Relaxed structures: CrSbF6

Shear strain was applied to CrSbF6 between [1-100] and [0001]. The strain is the decrease of the right angle between them, in hundredths of a radian. Indices refer to the conventional cell of the ordered crystal (R-3). Only the atoms relaxed in the strained cells.

CrSbF6 (R-3), spin-polarized, relaxed in HSE06 (doubtful: two programs disagree under PBEsol):
{"group": "R-3", "cell": {"a": 5.656, "c": 14.204}, "sites": [["Cr", "3b", 0, 0, 0.5], ["F", "18f", 0.024, 0.4444, 0.2444], ["Sb", "3a", 0, 0, 0]]}

CrSbF6 (R-3), +1.5% shear strain between [1-100] and [0001], spin-polarized, relaxed in HSE06 (doubtful: two programs disagree under PBEsol):
{"group": "P-1", "cell": {"a": 5.649, "b": 5.65, "c": 5.708, "alpha": 118.96, "beta": 90.0, "gamma": 120.0}, "sites": [["Cr", "1f", 0.5, 0, 0.5], ["F", "2i", 0.2068, 0.5352, 0.2665], ["F", "2i", 0.2578, 0.0622, 0.7222], ["F", "2i", 0.3402, 0.0612, 0.2559], ["Sb", "1a", 0, 0, 0]]}

CrSbF6 (R-3), +1.5% shear strain between [1-100] and [0001], spin-polarized, relaxed in PBEsol (doubtful: two programs disagree under PBEsol):
{"group": "P-1", "cell": {"a": 5.431, "b": 5.432, "c": 5.638, "alpha": 118.09, "beta": 90.0, "gamma": 120.0}, "sites": [["Cr", "1f", 0.5, 0, 0.5], ["F", "2i", 0.1663, 0.5379, 0.2664], ["F", "2i", 0.2647, 0.1064, 0.7263], ["F", "2i", 0.3802, 0.1026, 0.2599], ["Sb", "1a", 0, 0, 0]]}

CrSbF6 (R-3), +1.5% shear strain between [1-100] and [0001], spin-polarized, relaxed in r2SCAN (doubtful: two programs disagree under PBEsol):
{"group": "P-1", "cell": {"a": 5.268, "b": 5.268, "c": 5.642, "alpha": 117.12, "beta": 90.0, "gamma": 120.0}, "sites": [["Cr", "1f", 0.5, 0, 0.5], ["F", "2i", 0.1432, 0.54, 0.2671], ["F", "2i", 0.2676, 0.1308, 0.7274], ["F", "2i", 0.4039, 0.1277, 0.263], ["Sb", "1a", 0, 0, 0]]}

CrSbF6 (R-3), +3% shear strain between [1-100] and [0001], spin-polarized, relaxed in HSE06 (doubtful: two programs disagree under PBEsol):
{"group": "P-1", "cell": {"a": 5.649, "b": 5.65, "c": 5.668, "alpha": 118.47, "beta": 90.0, "gamma": 120.0}, "sites": [["Cr", "1f", 0.5, 0, 0.5], ["F", "2i", 0.218, 0.5352, 0.2665], ["F", "2i", 0.2454, 0.0508, 0.7094], ["F", "2i", 0.3422, 0.0518, 0.2441], ["Sb", "1a", 0, 0, 0]]}

CrSbF6 (R-3), +3% shear strain between [1-100] and [0001], spin-polarized, relaxed in PBEsol (doubtful: two programs disagree under PBEsol):
{"group": "P-1", "cell": {"a": 5.431, "b": 5.432, "c": 5.599, "alpha": 117.59, "beta": 90.0, "gamma": 120.0}, "sites": [["Cr", "1f", 0.5, 0, 0.5], ["F", "2i", 0.1721, 0.538, 0.2662], ["F", "2i", 0.2586, 0.102, 0.7195], ["F", "2i", 0.3825, 0.0992, 0.2537], ["Sb", "1a", 0, 0, 0]]}

CrSbF6 (R-3), +3% shear strain between [1-100] and [0001], spin-polarized, relaxed in r2SCAN (doubtful: two programs disagree under PBEsol):
{"group": "P-1", "cell": {"a": 5.268, "b": 5.268, "c": 5.604, "alpha": 116.61, "beta": 90.0, "gamma": 120.0}, "sites": [["Cr", "1f", 0.5, 0, 0.5], ["F", "2i", 0.148, 0.5403, 0.2667], ["F", "2i", 0.2632, 0.1277, 0.7225], ["F", "2i", 0.4062, 0.1264, 0.2587], ["Sb", "1a", 0, 0, 0]]}

CrSbF6 (R-3), +4.5% shear strain between [1-100] and [0001], spin-polarized, relaxed in HSE06 (doubtful: two programs disagree under PBEsol):
{"group": "P-1", "cell": {"a": 5.627, "b": 5.649, "c": 5.65, "alpha": 119.99, "beta": 117.99, "gamma": 90.0}, "sites": [["Cr", "1e", 0.5, 0.5, 0], ["F", "2i", 0.2346, 0.3431, 0.0438], ["F", "2i", 0.267, 0.2279, 0.5354], ["F", "2i", 0.301, 0.7646, 0.9593], ["Sb", "1a", 0, 0, 0]]}

CrSbF6 (R-3), +4.5% shear strain between [1-100] and [0001], spin-polarized, relaxed in PBEsol (doubtful: two programs disagree under PBEsol):
{"group": "P-1", "cell": {"a": 5.431, "b": 5.432, "c": 5.56, "alpha": 117.09, "beta": 90.0, "gamma": 119.99}, "sites": [["Cr", "1f", 0.5, 0, 0.5], ["F", "2i", 0.1779, 0.5381, 0.266], ["F", "2i", 0.2527, 0.0973, 0.713], ["F", "2i", 0.3845, 0.0962, 0.248], ["Sb", "1a", 0, 0, 0]]}

CrSbF6 (R-3), +4.5% shear strain between [1-100] and [0001], spin-polarized, relaxed in r2SCAN (doubtful: two programs disagree under PBEsol):
{"group": "P-1", "cell": {"a": 5.268, "b": 5.269, "c": 5.565, "alpha": 116.09, "beta": 90.0, "gamma": 119.99}, "sites": [["Cr", "1f", 0.5, 0, 0.5], ["F", "2i", 0.1527, 0.5406, 0.2662], ["F", "2i", 0.2588, 0.1245, 0.7176], ["F", "2i", 0.4084, 0.1253, 0.2546], ["Sb", "1a", 0, 0, 0]]}
